Crystal record: ZnBe4Se2Te3 (I-4m2)

This crystal was modelled from CdHg4Se2Te3 (I-4m2; itself made from HgTe by substitution) by replacing Cd by Zn, then replacing Hg by Be.

Method
Structure relaxed by r2SCAN in our DFT code. Also run on that structure: the hybrid HSE06 (VASP). Relaxed separately: PBEsol (our DFT code).

Computing times, on virtual CPUs of a shared AMD EPYC server
Method | k-points | One run
r2SCAN (our DFT code) | 6×6×6 | 73 s on 1 CPU
PBEsol (our DFT code) | 6×6×6 | 40 s on 1 CPU
r2SCAN+rVV10+SOC (our DFT code) | 6×6×6 | 82 s on 2 CPUs
HSE06 (VASP) | 4×4×4 | not given
One run is the wall time to compute the 10-atom cell from scratch, at fixed geometry with those k-points, plus any analysis of its bands, orbitals and charges, which differs between methods.

Spin-orbit coupling is left out of the properties listed below, though the crystal holds Te.

Structure
The crystal is tetragonal (I-4m2). Its primitive cell in fractional coordinates:
a, b, c = 3.928, 3.928, 14.213 Å; α, β, γ = 97.94°, 82.06°, 90°
Se 0.6549 0.8451 0.6901
Se 0.8451 0.6549 0.3099
Zn 0.5 0.5 0
Te 0.25 0.25 0.5
Te 0.0602 0.4398 0.8797
Te 0.4398 0.0602 0.1203
Be 0.8889 0.1111 0.2222
Be 0.3014 0.6986 0.3972
Be 0.6986 0.3014 0.6028
Be 0.1111 0.8889 0.7778

Be has 2 Se at 2.31 and 2 Te at 2.42 to 2.43 Å; Zn has 4 Te at 2.58 Å.

Stability
At 0 K, r2SCAN finds no imaginary vibration at the zone centre.

Properties
Property | Method and value
Band gap (eV) | r2SCAN gives 2.05, HSE06 gives 2.44, PBEsol gives 1.48
Formation energy (eV/atom) | r2SCAN gives −0.608, PBEsol gives −0.481
Volume per atom (Å³) | r2SCAN gives 21.50, PBEsol gives 20.99
Bulk modulus (GPa) | PBEsol gives 64
Harmonic-mean electron mass (m_e) | r2SCAN gives 0.306, PBEsol gives 0.286
Harmonic-mean hole mass (m_e) | r2SCAN gives 0.34, PBEsol gives 0.31

In r2SCAN the gap is direct; the valence edge is mainly Te p; the conduction edge is mainly Be p.